Monoclinic Sc3Au2AlZn3 from first principles

Sc3Au2AlZn3 was built from Sc3Au2Ga4 (C2/m) by replacing Ga by Zn, then replacing 25% of the Zn by Al in an ordered pattern.

Our DFT code relaxed the cell in r2SCAN, with our DFT code's soft PAW datasets, plane waves to 500 eV, Gaussian smearing of 0.1 eV. That geometry also served for the hybrid HSE06 (our DFT code) and the hybrid HISS+SOC (our DFT code). A copy was also relaxed with PBEsol (our DFT code).

Computing times, on virtual CPUs of a shared AMD EPYC server
Method | k-points | One run
r2SCAN (our DFT code) | 8×8×4 | 1.8 min on 1 CPU
r2SCAN (GPAW) | 8×8×4 | not given
PBEsol (our DFT code) | 8×8×4 | 64 s on 1 CPU
r2SCAN-L (VASP) | 8×8×4 | not given
r2SCAN+SOC (our DFT code) | 8×8×4 | 2.4 min on 2 CPUs
HSE06 (our DFT code) | 8×8×4 | 87 s on 6 CPUs
HISS+SOC (our DFT code) | 8×8×4 | 5.8 min on 16 CPUs
One run is the wall time to compute the 9-atom cell from scratch, at fixed geometry with those k-points, plus any analysis of its bands, orbitals and charges, which differs between methods.

HSE06 tends to make a metal's bands too wide and its moments too large, so a GGA is often nearer to measurement. HISS+SOC tends to make a metal's bands too wide and its moments too large, so a GGA is often nearer to measurement. HISS is a doubly range-separated hybrid on PBE, with exact exchange only at middle range. The density of states is a broadened average over interpolated bands, and can be 20% or more from the value at the Fermi level itself.

data_Sc3Au2AlZn3
_symmetry_space_group_name_H-M 'Cm'
_symmetry_Int_Tables_number 8
_cell_length_a 9.909
_cell_length_b 4.389
_cell_length_c 8.314
_cell_angle_alpha 90
_cell_angle_beta 118.03
_cell_angle_gamma 90
loop_
_atom_site_label
_atom_site_fract_x
_atom_site_fract_y
_atom_site_fract_z
Sc1 0.0027 0 0.9898
Sc2 0.336 0 0.3292
Sc3 0.6615 0 0.6815
Al1 0.072 0 0.4044
Zn1 0.9243 0 0.5867
Zn2 0.2946 0 0.9656
Zn3 0.7277 0 0.0574
Au1 0.3734 0 0.7111
Au2 0.6078 0 0.2741

Property | Method and value
Formation energy (eV/atom) | r2SCAN gives −0.628, PBEsol gives −0.594
Volume per atom (Å³) | r2SCAN gives 17.73, PBEsol gives 17.33
Density of states within 0.4 eV of E_F (states/eV per atom) | r2SCAN gives 0.52, HSE06 gives 0.38, PBEsol gives 0.61, HISS+SOC gives 0.33

It has no band gap in r2SCAN. It has none in HSE06 or HISS+SOC either.

At 0 K, the machine-learned potential MACE-MPA-0 finds no imaginary vibration in a supercell of 72 atoms.